Crystal record: Ni2AlFe (P4/mmm)

Ni2AlFe was derived from NiFe (P4/mmm) by making a 1 + 1 superlattice of Fe and Mn (001) planes, then replacing Mn by Al.

How was it computed?
The geometry is from PBE (VASP, 500 eV cutoff) under symmetry constraints. Single-point runs followed with r2SCAN (VASP). Values from the machine-learned potential PET-OMat-S follow a separate relaxation.

Computing times, on virtual CPUs of a shared server
Method | k-points | One run
PBE (VASP) | 14×14×5 | 1.8 min on 1 CPU
r2SCAN (VASP) | 14×14×5 | 4 min on 2 CPUs
PET-OMat-S | n/a | under 1 s on 1 CPU
One run is the wall time to compute the 4-atom cell from scratch, at fixed geometry with those k-points, plus any analysis of its bands, orbitals and charges, which differs between methods.

The density of states is a broadened average over interpolated bands, and can be 20% or more from the value at the Fermi level itself. Bulk Ni2AlFe was computed with parallel spins. At its relaxed geometry under PBE, the lower of two antiparallel starts ends within 15 meV per magnetic atom, so the true order is left open.

Where are the atoms?
The crystal is tetragonal (P4/mmm). Its primitive cell in JSON:
{"lattice_angstrom": [[2.6767, 0.0, 0.0], [0.0, 2.6767, 0.0], [0.0, 0.0, 6.5785]], "species": ["Al", "Fe", "Ni", "Ni"], "fractional": [[0.0, 0.0, 0.0], [0.0, 0.0, 0.5], [0.5, 0.5, 0.2453], [0.5, 0.5, 0.7547]]}

What does the calculation predict?
Formation energy (eV/atom): PBE gives −0.307, PET-OMat-S gives −0.312
Spin moment per atom (μB): PBE gives 0.84, r2SCAN gives 0.97
Volume per atom (Å³): PBE gives 11.78, PET-OMat-S gives 11.69
Bulk modulus (GPa): PET-OMat-S gives 164
Density of states at E_F (states/eV per atom): PBE gives 0.81, r2SCAN gives 0.63
Highest phonon at Γ (cm⁻¹): PBE gives 322, PET-OMat-S gives 325

It has no band gap in PBE, and the states at the Fermi level are mainly Ni d and Fe d.

What is known of its stability?
At 0 K, PBE finds no imaginary vibration at the zone centre.